Computed properties of BaZn2Sn (R-3m)

This crystal was derived from BaAu2Sn (R-3m) by replacing Au by Zn.

Method
Structure relaxed by r2SCAN in a DFT program. Relaxed separately: the hybrid HSE06.

Computing times, on virtual CPUs of a shared AMD EPYC server
Method | k-points | One run
r2SCAN | 10×10×10 | 62 s on 1 CPU
r2SCAN+SOC | 10×10×10 | 97 s on 1 CPU
HSE06 | 8×8×8 | 32 s on 6 CPUs
One run is the wall time to compute the 4-atom cell from scratch, at fixed geometry with those k-points, plus any analysis of its bands, orbitals and charges, which differs between methods.

The plasma energy is the unscreened one, from the bands' slopes on the Fermi surface, which was sampled on a fine grid of its own, and not on the k-mesh. It is not the plasmon's energy, which is shifted by transitions between bands. Among metals that have been measured, Drude fits to optical data mostly come within 10% of such values for simple and noble metals. They are up to about 40% lower for transition metals and their compounds, and lower still for strongly correlated ones. The mean over directions is a root mean square. The product ρλ of resistivity and mean free path follows from the Fermi surface alone, which was sampled on a fine grid of its own, and not on the k-mesh. It assumes one mean free path λ for all electrons, and gives neither ρ nor λ by itself. The smaller it is, the less resistivity a thin film's or wire's surfaces add. As a guide to real films it is rough: among metals that have been measured, fits to resistivity against thickness match it for some, and are larger for most, at times tenfold. The mean over directions is a harmonic one. HSE06 tends to make a metal's bands too wide and its moments too large, so a GGA is often nearer to measurement.

Structure
The crystal is trigonal (R-3m). Its primitive cell in fractional coordinates:
a, b, c = 4.618, 4.618, 6.487 Å; α, β, γ = 110.85°, 90°, 60°
Sn 0.5 0 0.5
Ba 0 0 0
Zn 0.2128 0.5744 0.3616
Zn 0.7872 0.4256 0.6384

Properties
Property | r2SCAN | HSE06
Formation energy (eV/atom) | −0.287 | −0.267
Volume per atom (Å³) | 27.31 | 27.84
Drude plasma energy (mean over directions), in eV | 4.48 | n/a
Resistivity times mean free path, ρλ (mean over directions), in 10⁻¹⁶ Ω m² | 15.0 | n/a

It has no band gap in r2SCAN. It has none in HSE06 either.

Stability
At 0 K, PBEsol in a DFT program finds an imaginary vibration in a supercell of 256 atoms, which may only come from too few k-points.